Relaxed structures: LiNbO3

In LiNbO3, one Li atom in 8 was replaced by Ge, Se or Sn. All runs used one cell of 40 atoms, in which the atoms and the lattice relaxed.

Ge substituting for Li in LiNbO3 (R3c), 1 in 8, relaxed in r2SCAN:
{"group": "R3", "cell": {"a": 10.453, "c": 13.854}, "sites": [["Ge", "3a", 0, 0, 0.9946], ["Li", "3a", 0, 0, 0.5038], ["Li", "9b", 0.004, 0.5049, 0.4951], ["Li", "9b", 0.1686, 0.3382, 0.3315], ["Nb", "3a", 0, 0, 0.2139], ["Nb", "3a", 0, 0, 0.7206], ["Nb", "9b", 0.0103, 0.502, 0.2147], ["Nb", "9b", 0.1666, 0.8249, 0.0459], ["O", "9b", 0.0034, 0.312, 0.9504], ["O", "9b", 0.0039, 0.1882, 0.4505], ["O", "9b", 0.0056, 0.7965, 0.949], ["O", "9b", 0.0057, 0.6958, 0.4496], ["O", "9b", 0.0199, 0.8607, 0.6188], ["O", "9b", 0.0237, 0.1609, 0.11], ["O", "9b", 0.1667, 0.1445, 0.2821], ["O", "9b", 0.1708, 0.0257, 0.7867]]}

Ge substituting for Li in LiNbO3 (R3c), 1 in 8, relaxed in PBEsol:
{"group": "R3", "cell": {"a": 10.437, "c": 13.791}, "sites": [["Ge", "3a", 0, 0, 0.9912], ["Li", "3a", 0, 0, 0.5031], ["Li", "9b", 0.0029, 0.5042, 0.4941], ["Li", "9b", 0.1686, 0.8311, 0.3303], ["Nb", "3a", 0, 0, 0.2123], ["Nb", "3a", 0, 0, 0.7195], ["Nb", "9b", 0.01, 0.5014, 0.2134], ["Nb", "9b", 0.1667, 0.8256, 0.0451], ["O", "9b", 0.0036, 0.3116, 0.9513], ["O", "9b", 0.0038, 0.1884, 0.4512], ["O", "9b", 0.0053, 0.7979, 0.9496], ["O", "9b", 0.0059, 0.6967, 0.4503], ["O", "9b", 0.0212, 0.8614, 0.6199], ["O", "9b", 0.0244, 0.162, 0.1113], ["O", "9b", 0.1671, 0.1438, 0.2823], ["O", "9b", 0.1708, 0.0261, 0.7879]]}

Ge substituting for Li in LiNbO3 (R3c), 1 in 8, relaxed in r2SCAN+rVV10:
{"group": "R3", "cell": {"a": 10.411, "c": 13.801}, "sites": [["Ge", "3a", 0, 0, 0.9921], ["Li", "3a", 0, 0, 0.5035], ["Li", "9b", 0.0028, 0.5039, 0.4948], ["Li", "9b", 0.1685, 0.3373, 0.331], ["Nb", "3a", 0, 0, 0.2133], ["Nb", "3a", 0, 0, 0.7207], ["Nb", "9b", 0.0108, 0.5021, 0.2145], ["Nb", "9b", 0.1668, 0.8249, 0.0459], ["O", "9b", 0.0036, 0.3137, 0.9506], ["O", "9b", 0.0046, 0.1866, 0.4504], ["O", "9b", 0.0057, 0.798, 0.9491], ["O", "9b", 0.006, 0.6947, 0.4498], ["O", "9b", 0.0183, 0.8594, 0.6192], ["O", "9b", 0.0226, 0.1616, 0.1104], ["O", "9b", 0.1669, 0.1458, 0.282], ["O", "9b", 0.1709, 0.0244, 0.7874]]}

Se substituting for Li in LiNbO3 (R3c), 1 in 8, relaxed in r2SCAN:
{"group": "R3", "cell": {"a": 10.438, "c": 13.784}, "sites": [["Li", "3a", 0, 0, 0.5073], ["Li", "9b", 0.1675, 0.3354, 0.3313], ["Li", "9b", 0.168, 0.3389, 0.8298], ["Nb", "3a", 0, 0, 0.2077], ["Nb", "3a", 0, 0, 0.7357], ["Nb", "9b", 0.0189, 0.5064, 0.2145], ["Nb", "9b", 0.1674, 0.8272, 0.0482], ["O", "9b", 0.0001, 0.3068, 0.9521], ["O", "9b", 0.0034, 0.1839, 0.4526], ["O", "9b", 0.0061, 0.6925, 0.4491], ["O", "9b", 0.0062, 0.8117, 0.9448], ["O", "9b", 0.0182, 0.8594, 0.6205], ["O", "9b", 0.0292, 0.1732, 0.1228], ["O", "9b", 0.1714, 0.1428, 0.2845], ["O", "9b", 0.1768, 0.4845, 0.4464], ["Se", "3a", 0, 0, 0.9448]]}

Se substituting for Li in LiNbO3 (R3c), 1 in 8, relaxed in PBEsol:
{"group": "R3", "cell": {"a": 10.433, "c": 13.698}, "sites": [["Li", "3a", 0, 0, 0.5086], ["Li", "9b", 0.1674, 0.3356, 0.3306], ["Li", "9b", 0.1678, 0.3391, 0.8286], ["Nb", "3a", 0, 0, 0.2049], ["Nb", "3a", 0, 0, 0.7363], ["Nb", "9b", 0.0188, 0.5068, 0.214], ["Nb", "9b", 0.168, 0.8266, 0.0468], ["O", "9b", 0.0007, 0.3064, 0.9526], ["O", "9b", 0.0028, 0.184, 0.4532], ["O", "9b", 0.0058, 0.8119, 0.9454], ["O", "9b", 0.0066, 0.6937, 0.4497], ["O", "9b", 0.0196, 0.8609, 0.6221], ["O", "9b", 0.0301, 0.1728, 0.1224], ["O", "9b", 0.1715, 0.1422, 0.2843], ["O", "9b", 0.1769, 0.4837, 0.4474], ["Se", "3a", 0, 0, 0.9447]]}

Se substituting for Li in LiNbO3 (R3c), 1 in 8, relaxed in r2SCAN+rVV10:
{"group": "R3", "cell": {"a": 10.402, "c": 13.734}, "sites": [["Li", "3a", 0, 0, 0.5081], ["Li", "9b", 0.1673, 0.3353, 0.3311], ["Li", "9b", 0.168, 0.3386, 0.8295], ["Nb", "3a", 0, 0, 0.207], ["Nb", "3a", 0, 0, 0.736], ["Nb", "9b", 0.0193, 0.5066, 0.2145], ["Nb", "9b", 0.1676, 0.8268, 0.048], ["O", "9b", 0.0008, 0.3081, 0.9521], ["O", "9b", 0.0036, 0.1822, 0.4525], ["O", "9b", 0.0061, 0.8117, 0.9451], ["O", "9b", 0.0065, 0.6916, 0.4493], ["O", "9b", 0.017, 0.8588, 0.621], ["O", "9b", 0.0281, 0.1731, 0.1224], ["O", "9b", 0.1713, 0.1443, 0.2843], ["O", "9b", 0.1754, 0.484, 0.4468], ["Se", "3a", 0, 0, 0.9451]]}

Sn substituting for Li in LiNbO3 (R3c), 1 in 8, relaxed in r2SCAN:
{"group": "R3", "cell": {"a": 10.544, "c": 13.832}, "sites": [["Li", "3a", 0, 0, 0.5032], ["Li", "9b", 0.0031, 0.5064, 0.4957], ["Li", "9b", 0.1656, 0.8284, 0.3301], ["Nb", "3a", 0, 0, 0.2131], ["Nb", "3a", 0, 0, 0.7195], ["Nb", "9b", 0.0125, 0.502, 0.2141], ["Nb", "9b", 0.1681, 0.8257, 0.0472], ["O", "9b", 0.0017, 0.3107, 0.9516], ["O", "9b", 0.0043, 0.1862, 0.451], ["O", "9b", 0.0058, 0.7004, 0.4498], ["O", "9b", 0.0062, 0.7871, 0.949], ["O", "9b", 0.0217, 0.8631, 0.621], ["O", "9b", 0.0283, 0.1657, 0.1111], ["O", "9b", 0.1659, 0.1406, 0.281], ["O", "9b", 0.1705, 0.0283, 0.7901], ["Sn", "3a", 0, 0, 0.9748]]}

Sn substituting for Li in LiNbO3 (R3c), 1 in 8, relaxed in PBEsol:
{"group": "R3", "cell": {"a": 10.533, "c": 13.762}, "sites": [["Li", "3a", 0, 0, 0.5024], ["Li", "9b", 0.0019, 0.5064, 0.4944], ["Li", "9b", 0.1637, 0.8278, 0.3284], ["Nb", "3a", 0, 0, 0.2112], ["Nb", "3a", 0, 0, 0.7183], ["Nb", "9b", 0.0119, 0.5014, 0.2131], ["Nb", "9b", 0.1686, 0.8265, 0.0462], ["O", "9b", 0.0021, 0.3106, 0.9527], ["O", "9b", 0.004, 0.1863, 0.4519], ["O", "9b", 0.006, 0.702, 0.4504], ["O", "9b", 0.0061, 0.7867, 0.9496], ["O", "9b", 0.0233, 0.8641, 0.6225], ["O", "9b", 0.0288, 0.1659, 0.1119], ["O", "9b", 0.1663, 0.1397, 0.2811], ["O", "9b", 0.17, 0.0285, 0.7921], ["Sn", "3a", 0, 0, 0.9713]]}

Sn substituting for Li in LiNbO3 (R3c), 1 in 8, relaxed in r2SCAN+rVV10:
{"group": "R3", "cell": {"a": 10.502, "c": 13.782}, "sites": [["Li", "3a", 0, 0, 0.5033], ["Li", "9b", 0.0021, 0.5059, 0.4947], ["Li", "9b", 0.165, 0.8286, 0.3293], ["Nb", "3a", 0, 0, 0.2129], ["Nb", "3a", 0, 0, 0.7193], ["Nb", "9b", 0.0127, 0.5018, 0.2138], ["Nb", "9b", 0.1682, 0.8257, 0.0471], ["O", "9b", 0.0022, 0.3126, 0.9519], ["O", "9b", 0.0047, 0.1844, 0.4511], ["O", "9b", 0.0058, 0.6991, 0.4502], ["O", "9b", 0.0063, 0.7876, 0.9494], ["O", "9b", 0.0205, 0.862, 0.6215], ["O", "9b", 0.0265, 0.1655, 0.1111], ["O", "9b", 0.1657, 0.1424, 0.2811], ["O", "9b", 0.1708, 0.0271, 0.7907], ["Sn", "3a", 0, 0, 0.974]]}
